Relaxed structures: Nb6FeSn2

In Nb6FeSn2, one Sn atom in 6 was replaced by Ge, As or Cd. All runs used one cell of 27 atoms, in which the atoms and the lattice relaxed.

Nb6FeSn2 (P31m), relaxed in r2SCAN:
{"group": "P31m", "cell": {"a": 7.442, "c": 3.414}, "sites": [["Fe", "1a", 0, 0, 0.9999], ["Nb", "3c", 0, 0.3914, 0.9998], ["Nb", "3c", 0, 0.7583, 0.5002], ["Sn", "2b", "1/3", "2/3", 0.5001]]}

Nb6FeSn2 (P31m), relaxed in PBEsol:
{"group": "P31m", "cell": {"a": 7.398, "c": 3.377}, "sites": [["Fe", "1a", 0, 0, 0], ["Nb", "3c", 0, 0.3886, 0.9998], ["Nb", "3c", 0, 0.7574, 0.5], ["Sn", "2b", "1/3", "2/3", 0.5002]]}

Nb6FeSn2 (P31m), relaxed in HSE06:
{"group": "P31m", "cell": {"a": 7.391, "c": 3.41}, "sites": [["Fe", "1a", 0, 0, 0.0006], ["Nb", "3c", 0, 0.3946, 0.9995], ["Nb", "3c", 0, 0.759, 0.5004], ["Sn", "2b", "1/3", "2/3", 0.4999]]}

Ge substituting for Sn in Nb6FeSn2 (P31m), 1 in 6, relaxed in r2SCAN:
{"group": "R3", "cell": {"a": 12.796, "c": 10.236}, "sites": [["Fe", "9b", 0.0005, 0.6642, 0.6667], ["Ge", "3a", 0, 0, 0.1671], ["Nb", "9b", 0.0785, 0.8324, 0.1658], ["Nb", "9b", 0.0789, 0.8265, 0.5009], ["Nb", "9b", 0.0796, 0.5852, 0.5003], ["Nb", "9b", 0.1916, 0.0659, 0.0029], ["Nb", "9b", 0.1923, 0.0655, 0.3302], ["Nb", "9b", 0.2019, 0.4597, 0.3333], ["Sn", "3a", 0, 0, 0.5061], ["Sn", "3a", 0, 0, 0.8265], ["Sn", "9b", 0.0004, 0.3337, 0.1667]]}

Ge substituting for Sn in Nb6FeSn2 (P31m), 1 in 6, relaxed in PBEsol:
{"group": "R3", "cell": {"a": 12.724, "c": 10.124}, "sites": [["Fe", "9b", 0.0002, 0.6636, 0.0001], ["Ge", "3a", 0, 0, 0.5004], ["Nb", "9b", 0.0789, 0.833, 0.4991], ["Nb", "9b", 0.0794, 0.8271, 0.8345], ["Nb", "9b", 0.0797, 0.5848, 0.8333], ["Nb", "9b", 0.1923, 0.0678, 0.3362], ["Nb", "9b", 0.1928, 0.067, 0.6636], ["Nb", "9b", 0.2027, 0.4585, 0.6667], ["Sn", "3a", 0, 0, 0.1593], ["Sn", "3a", 0, 0, 0.84], ["Sn", "9b", 0.0002, 0.3336, 0.5]]}

Ge substituting for Sn in Nb6FeSn2 (P31m), 1 in 6, relaxed in HSE06:
{"group": "R3", "cell": {"a": 12.722, "c": 10.206}, "sites": [["Fe", "9b", 0.0006, 0.6642, 0.6669], ["Ge", "3a", 0, 0, 0.1667], ["Nb", "9b", 0.0781, 0.8319, 0.1657], ["Nb", "9b", 0.0787, 0.8262, 0.5006], ["Nb", "9b", 0.0797, 0.5857, 0.5006], ["Nb", "9b", 0.1913, 0.0643, 0.0027], ["Nb", "9b", 0.1914, 0.0639, 0.3302], ["Nb", "9b", 0.201, 0.461, 0.3334], ["Sn", "3a", 0, 0, 0.5059], ["Sn", "3a", 0, 0, 0.8272], ["Sn", "9b", 0.0005, 0.3337, 0.1667]]}

As substituting for Sn in Nb6FeSn2 (P31m), 1 in 6, relaxed in r2SCAN:
{"group": "R3", "cell": {"a": 12.79, "c": 10.237}, "sites": [["As", "3a", 0, 0, 0.1672], ["Fe", "9b", 0.0007, 0.6633, 0.6669], ["Nb", "9b", 0.0786, 0.8325, 0.1656], ["Nb", "9b", 0.0786, 0.8262, 0.501], ["Nb", "9b", 0.0794, 0.5852, 0.5002], ["Nb", "9b", 0.1897, 0.0658, 0.0028], ["Nb", "9b", 0.1906, 0.0649, 0.3304], ["Nb", "9b", 0.2018, 0.4576, 0.3333], ["Sn", "3a", 0, 0, 0.509], ["Sn", "3a", 0, 0, 0.8233], ["Sn", "9b", 0.0001, 0.3334, 0.1667]]}

As substituting for Sn in Nb6FeSn2 (P31m), 1 in 6, relaxed in PBEsol:
{"group": "R3", "cell": {"a": 12.715, "c": 10.128}, "sites": [["As", "3a", 0, 0, 0.5007], ["Fe", "9b", 0.0004, 0.6625, 0.0001], ["Nb", "9b", 0.079, 0.8267, 0.8348], ["Nb", "9b", 0.079, 0.8332, 0.499], ["Nb", "9b", 0.0795, 0.5848, 0.8331], ["Nb", "9b", 0.1901, 0.0675, 0.3361], ["Nb", "9b", 0.191, 0.0661, 0.6637], ["Nb", "9b", 0.2026, 0.4565, 0.6666], ["Sn", "3a", 0, 0, 0.1562], ["Sn", "3a", 0, 0, 0.8427], ["Sn", "9b", 0, 0.3333, 0.1667]]}

As substituting for Sn in Nb6FeSn2 (P31m), 1 in 6, relaxed in HSE06:
{"group": "R3", "cell": {"a": 12.722, "c": 10.195}, "sites": [["As", "3a", 0, 0, 0.5004], ["Fe", "9b", 0.0008, 0.6631, 0.0004], ["Nb", "9b", 0.0781, 0.8321, 0.4989], ["Nb", "9b", 0.0783, 0.8258, 0.834], ["Nb", "9b", 0.0795, 0.5857, 0.834], ["Nb", "9b", 0.1887, 0.0641, 0.3361], ["Nb", "9b", 0.1895, 0.0634, 0.6636], ["Nb", "9b", 0.2011, 0.4586, 0.6666], ["Sn", "3a", 0, 0, 0.1569], ["Sn", "3a", 0, 0, 0.8422], ["Sn", "9b", 0, 0.3334, 0.1667]]}

Cd substituting for Sn in Nb6FeSn2 (P31m), 1 in 6, relaxed in r2SCAN:
{"group": "R3", "cell": {"a": 12.937, "c": 10.143}, "sites": [["Cd", "3a", 0, 0, 0.5], ["Fe", "9b", 0.0014, 0.6672, 0.6663], ["Nb", "9b", 0.0802, 0.8284, 0.8325], ["Nb", "9b", 0.0803, 0.8288, 0.1671], ["Nb", "9b", 0.0805, 0.8282, 0.5001], ["Nb", "9b", 0.198, 0.0696, 0.0002], ["Nb", "9b", 0.2011, 0.4594, 0.0017], ["Nb", "9b", 0.2016, 0.4594, 0.3318], ["Sn", "3a", 0, 0, 0.1758], ["Sn", "3a", 0, 0, 0.8248], ["Sn", "9b", 0.0007, 0.3349, 0.5002]]}

Cd substituting for Sn in Nb6FeSn2 (P31m), 1 in 6, relaxed in PBEsol:
{"group": "R3", "cell": {"a": 12.858, "c": 10.036}, "sites": [["Cd", "3a", 0, 0, 0.1662], ["Fe", "9b", 0.0016, 0.6669, 0.3329], ["Nb", "9b", 0.0805, 0.8289, 0.4992], ["Nb", "9b", 0.0806, 0.8287, 0.1668], ["Nb", "9b", 0.0807, 0.8294, 0.8338], ["Nb", "9b", 0.1987, 0.0713, 0.667], ["Nb", "9b", 0.2016, 0.4584, 0.6684], ["Nb", "9b", 0.2028, 0.4589, 0.9982], ["Sn", "3a", 0, 0, 0.4915], ["Sn", "3a", 0, 0, 0.8428], ["Sn", "9b", 0.0007, 0.3323, 0.5002]]}

Cd substituting for Sn in Nb6FeSn2 (P31m), 1 in 6, relaxed in HSE06:
{"group": "R3", "cell": {"a": 12.86, "c": 10.12}, "sites": [["Cd", "3a", 0, 0, 0.1666], ["Fe", "9b", 0.0014, 0.6677, 0.333], ["Nb", "9b", 0.0802, 0.8283, 0.4992], ["Nb", "9b", 0.0803, 0.8284, 0.8338], ["Nb", "9b", 0.0804, 0.8276, 0.1667], ["Nb", "9b", 0.1969, 0.0672, 0.667], ["Nb", "9b", 0.1998, 0.46, 0.6676], ["Nb", "9b", 0.2002, 0.4603, 0.999], ["Sn", "3a", 0, 0, 0.4917], ["Sn", "3a", 0, 0, 0.8422], ["Sn", "9b", 0.0006, 0.3346, 0.1668]]}
